Computed properties of SnSi5C2 (Pmm2)

The starting structure is that of Si (Fd-3m), with 1/4 of the Si replaced by C and 1/8 of the Si replaced by Sn in one ordered arrangement.

r2SCAN: meta-GGA DFT (VASP), gave the structure
PBEsol: plane-wave DFT (VASP), relaxed for itself
PET-OMAD-S: machine-learned potential, relaxed for itself

Computing times, on virtual CPUs of a shared Intel Xeon server
Method | k-points | One run
r2SCAN (VASP) | 15×5×8 | 5.5 min on 1 CPU
PBEsol (VASP) | 15×5×8 | 2.4 min on 1 CPU
r2SCAN+rVV10 (VASP) | 15×5×8 | 6.4 min on 1 CPU
SCAN+rVV10 (VASP) | 15×5×8 | 2.6 min on 4 CPUs
HSE06 (VASP) | 12×4×6 | 9.1 min on 16 CPUs
sX-LDA (VASP) | 12×4×6 | 17 min on 16 CPUs
PET-OMAD-S | n/a | under 1 s on 1 CPU
One run is the wall time to compute the 8-atom cell from scratch, at fixed geometry with those k-points, plus any analysis of its bands, orbitals and charges, which differs between methods. HSE06 (VASP) takes its exact exchange from every second k-point along each axis. sX-LDA (VASP) takes its exact exchange from every second k-point along each axis.

A machine-learned potential finds that this structure, once disturbed, distorts and gains at least 18 meV per atom. The formation energy's elemental references include diamond-cubic C. Optical values are for the mean permittivity over polarisations, from direct transitions, broadened by 0.1 eV or more, and lack excitons, local fields and phonons. They have a k-mesh of their own (22×8×12), which can leave them a few per cent off. Free electrons have Gaussian fillings of 0.2 eV here, and an assumed damping of 0.1 eV. In tests on known metals, the reflectance of orange or red light was typically 5 points off, but up to 30 in coloured ones such as copper and gold. In tests on known crystals, the index and extinction at 193 nm were typically 0.1 off, and at times 0.6. The density of states is a broadened average over interpolated bands, and can be 20% or more from the value at the Fermi level itself.

Property | r2SCAN | PBEsol | PET-OMAD-S
Formation energy (eV/atom) | 0.557 | 0.423 | 0.414
Volume per atom (Å³) | 14.67 | 14.46 | 14.52
Reflectance at 589 nm (%) | 57.1 | 65.4 | n/a
Refractive index at 589 nm | 3.64 | 3.42 | n/a
Extinction coefficient at 193 nm | 2.61 | 2.63 | n/a
Bulk modulus (GPa) | n/a | n/a | 109
Density of states at E_F (states/eV per atom) | 0.24 | 0.28 | n/a

It has no band gap in r2SCAN, and the states at the Fermi level are mainly Si p and Si s. It has none in HSE06 or sX-LDA either.

At 0 K, PBEsol finds it unstable against strain. In r2SCAN it is unstable against its elements.

The crystal is orthorhombic (Pmm2). Its primitive cell in POSCAR format:
SnSi5C2
1.0
0 2.7294 0
8.3053 0 0
0 0 -5.1789
C Si Sn
2 5 1
Direct
0 0 0.5473
0.5 0 0.713
0 0.8067 0.3255
0 0.5 0.3554
0 0.1933 0.3255
0.5 0.1824 0.9441
0.5 0.8176 0.9441
0.5 0.5 0.8451